Relaxed structures: SrAl4

Biaxial strain was applied to SrAl4 in the (110) plane. Positive strain is tensile. The atoms and the rest of the lattice relaxed, so that the only stress is the imposed one.

SrAl4 (I4/mmm), relaxed in PW91 (SIESTA):
{"group": "I4/mmm", "cell": {"a": 4.472, "c": 11.271}, "sites": [["Al", "4d", 0, 0.5, 0.25], ["Al", "4e", 0, 0, 0.3839], ["Sr", "2a", 0, 0, 0]]}

SrAl4 (I4/mmm), -1.5% biaxial strain in the (110) plane, relaxed in PBEsol (VASP):
{"group": "Fmmm", "cell": {"a": 6.147, "b": 6.304, "c": 11.029}, "sites": [["Al", "8f", 0.25, 0.25, 0.25], ["Al", "8i", 0, 0, 0.3841], ["Sr", "4a", 0, 0, 0]]}

SrAl4 (I4/mmm), -1.5% biaxial strain in the (110) plane, relaxed in PW91 (SIESTA):
{"group": "Fmmm", "cell": {"a": 6.23, "b": 6.392, "c": 11.102}, "sites": [["Al", "8f", 0.25, 0.25, 0.25], ["Al", "8i", 0, 0, 0.3837], ["Sr", "4a", 0, 0, 0]]}

SrAl4 (I4/mmm), +1.5% biaxial strain in the (110) plane, relaxed in PBEsol (VASP):
{"group": "Fmmm", "cell": {"a": 6.186, "b": 6.334, "c": 11.365}, "sites": [["Al", "8f", 0.25, 0.25, 0.25], ["Al", "8i", 0, 0, 0.3842], ["Sr", "4a", 0, 0, 0]]}

SrAl4 (I4/mmm), +1.5% biaxial strain in the (110) plane, relaxed in PW91 (SIESTA):
{"group": "Fmmm", "cell": {"a": 6.269, "b": 6.42, "c": 11.44}, "sites": [["Al", "8f", 0.25, 0.25, 0.25], ["Al", "8i", 0, 0, 0.3839], ["Sr", "4a", 0, 0, 0]]}

SrAl4 (I4/mmm), +3% biaxial strain in the (110) plane, relaxed in PBEsol (VASP):
{"group": "Fmmm", "cell": {"a": 6.133, "b": 6.428, "c": 11.533}, "sites": [["Al", "8f", 0.25, 0.25, 0.25], ["Al", "8i", 0, 0, 0.3841], ["Sr", "4a", 0, 0, 0]]}

SrAl4 (I4/mmm), +3% biaxial strain in the (110) plane, relaxed in PW91 (SIESTA):
{"group": "Fmmm", "cell": {"a": 6.217, "b": 6.515, "c": 11.609}, "sites": [["Al", "8f", 0.25, 0.25, 0.25], ["Al", "8i", 0, 0, 0.3837], ["Sr", "4a", 0, 0, 0]]}

SrAl4 (I4/mmm), +3% biaxial strain in the (110) plane, other dimensions held, relaxed in PBEsol (VASP):
{"group": "Fmmm", "cell": {"a": 6.24, "b": 6.428, "c": 11.533}, "sites": [["Al", "8f", 0.25, 0.25, 0.25], ["Al", "8i", 0, 0, 0.3837], ["Sr", "4a", 0, 0, 0]]}

SrAl4 (I4/mmm), +3% biaxial strain in the (110) plane, other dimensions held, relaxed in PW91 (SIESTA):
{"group": "Fmmm", "cell": {"a": 6.325, "b": 6.515, "c": 11.609}, "sites": [["Al", "8f", 0.25, 0.25, 0.25], ["Al", "8i", 0, 0, 0.3833], ["Sr", "4a", 0, 0, 0]]}
